Relaxed structures: LaRu2Si2

In LaRu2Si2, every La atom was replaced by Y or Lu. Each began in the structure of LaRu2Si2, and the atoms and the lattice relaxed within its symmetry.

LaRu2Si2 (I4/mmm), relaxed in optB88-vdW (VASP):
{"group": "I4/mmm", "cell": {"a": 4.25, "c": 9.967}, "sites": [["La", "2a", 0, 0, 0], ["Ru", "4d", 0, 0.5, 0.25], ["Si", "4e", 0, 0, 0.3611]]}

YRu2Si2 (I4/mmm), relaxed in optB88-vdW (VASP):
{"group": "I4/mmm", "cell": {"a": 4.187, "c": 9.549}, "sites": [["Ru", "4d", 0, 0.5, 0.25], ["Si", "4e", 0, 0, 0.3685], ["Y", "2a", 0, 0, 0]]}

LuRu2Si2 (I4/mmm), relaxed in optB88-vdW (VASP):
{"group": "I4/mmm", "cell": {"a": 4.165, "c": 9.434}, "sites": [["Lu", "2a", 0, 0, 0], ["Ru", "4d", 0, 0.5, 0.25], ["Si", "4e", 0, 0, 0.3705]]}

YRu2Si2 (I4/mmm), held on the lattice of LaRu2Si2, relaxed in PBEsol (our DFT code):
{"group": "I4/mmm", "cell": {"a": 4.197, "c": 9.857}, "sites": [["Ru", "4d", 0, 0.5, 0.25], ["Si", "4e", 0, 0, 0.3647], ["Y", "2a", 0, 0, 0]]}

YRu2Si2 (I4/mmm), held on the lattice of LaRu2Si2, relaxed in optB88-vdW (VASP):
{"group": "I4/mmm", "cell": {"a": 4.25, "c": 9.966}, "sites": [["Ru", "4d", 0, 0.5, 0.25], ["Si", "4e", 0, 0, 0.3641], ["Y", "2a", 0, 0, 0]]}

YRu2Si2 (I4/mmm), held on the lattice of LaRu2Si2, relaxed in r2SCAN (our DFT code):
{"group": "I4/mmm", "cell": {"a": 4.229, "c": 9.996}, "sites": [["Ru", "4d", 0, 0.5, 0.25], ["Si", "4e", 0, 0, 0.3614], ["Y", "2a", 0, 0, 0]]}

YRu2Si2 (I4/mmm), held on the lattice of LaRu2Si2, relaxed in PBE (CP2K):
{"group": "I4/mmm", "cell": {"a": 4.246, "c": 10.037}, "sites": [["Ru", "4d", 0, 0.5, 0.25], ["Si", "4e", 0, 0, 0.3642], ["Y", "2a", 0, 0, 0]]}
